Crystal record: KPdO6Br (P312)

KPdO6Br was built from CsPdO6I (P312) by replacing I by Br, then replacing Cs by K.

r2SCAN: meta-GGA DFT (our DFT code), gave the structure
G0W0@HSE06: many-body GW (VASP), at the r2SCAN geometry
PBEsol: plane-wave DFT (VASP), relaxed for itself

Computing times, on virtual CPUs of a shared AMD EPYC server
Method | k-points | One run
r2SCAN (our DFT code) | 6×6×4 | 27 s on 1 CPU
PBEsol (VASP) | 6×6×4 | not given
r2SCAN+D3(BJ)-ATM (our DFT code) | 6×6×4 | 54 s on 1 CPU
mBEEF (VASP) | 6×6×4 | not given
HSE06 (VASP) | 3×3×2 | not given
DD-RSH-CAM (our DFT code) | 3×3×2 | 36 s on 1 CPU
G0W0@HSE06 (VASP) | 3×3×3 | not given
evGW0@PBEsol (VASP) | 3×3×3 | not given
PBEsol+DMFT (w2dynamics) | 8×8×6 | not given
One run is the wall time to compute the 9-atom cell from scratch, at fixed geometry with those k-points, plus any analysis of its bands, orbitals and charges, which differs between methods. One run of DD-RSH-CAM (our DFT code) leaves out the run for its permittivity. DMFT's k-points and times are for primitive cells, which can have fewer atoms, and one run covers its bands and all the iterations of its loop.

The G0W0@HSE06 gap is rough, as its basis and k-mesh aren't fully converged. The formation energy's elemental references include the Br2 molecule.

data_KPdO6Br
_symmetry_space_group_name_H-M 'P312'
_symmetry_Int_Tables_number 149
_cell_length_a 4.996
_cell_length_b 4.996
_cell_length_c 6.03
_cell_angle_alpha 90
_cell_angle_beta 90
_cell_angle_gamma 120
loop_
_atom_site_label
_atom_site_fract_x
_atom_site_fract_y
_atom_site_fract_z
O1 0.6451 0.0273 0.328
Pd1 0.3333 0.6667 0.5
Br1 0.6667 0.3333 0.5
K1 0 0 0

Property | Method and value
Band gap (eV) | r2SCAN gives 1.97, G0W0@HSE06 gives 4.13, PBEsol gives 1.46
Formation energy (eV/atom) | r2SCAN gives −0.321, PBEsol gives −0.429
Volume per atom (Å³) | r2SCAN gives 14.48, PBEsol gives 14.48
Mean static permittivity | r2SCAN gives 8.3, PBEsol gives 8.7
Bulk modulus (GPa) | PBEsol gives 60

In r2SCAN the gap is direct; the valence edge is mainly O p; the conduction edge is mainly O p and Pd d. The self-consistent evGW0@PBEsol in the program VASP gives a band gap of 3.46 eV. LDA in our DFT code disagrees on the formation energy, giving −0.633 eV/atom. Dynamical mean-field theory (PBEsol+DMFT in w2dynamics; U = 5.2 eV and J = 0.7 eV on Pd d; a static U of 3 eV on Br p and 8 eV on O p) describes the paramagnet at 600 K. Such results depend on U and J, and a gap is typically 0.6 eV off. The paramagnet is an insulator, whose states are 35% Pd d just below the gap and 46% just above. It has a gap of about 2.5 eV and no large unscreened d moment.

At 0 K, r2SCAN finds no imaginary vibration at the zone centre.